Relaxed structures: AlNbO4

The crystal structure of AlNbO4 was changed from I-4m2 to Imm2 or Cmmm. The composition was held, and the atoms and the lattice relaxed within each structure's symmetry.

AlNbO4 (I-4m2), started as I-4m2, relaxed in r2SCAN+D3(BJ):
{"group": "I-4m2", "cell": {"a": 3.799, "c": 9.423}, "sites": [["Al", "2c", 0, 0.5, 0.25], ["Nb", "2a", 0, 0, 0], ["O", "4e", 0, 0, 0.2115], ["O", "4f", 0, 0.5, 0.0483]]}
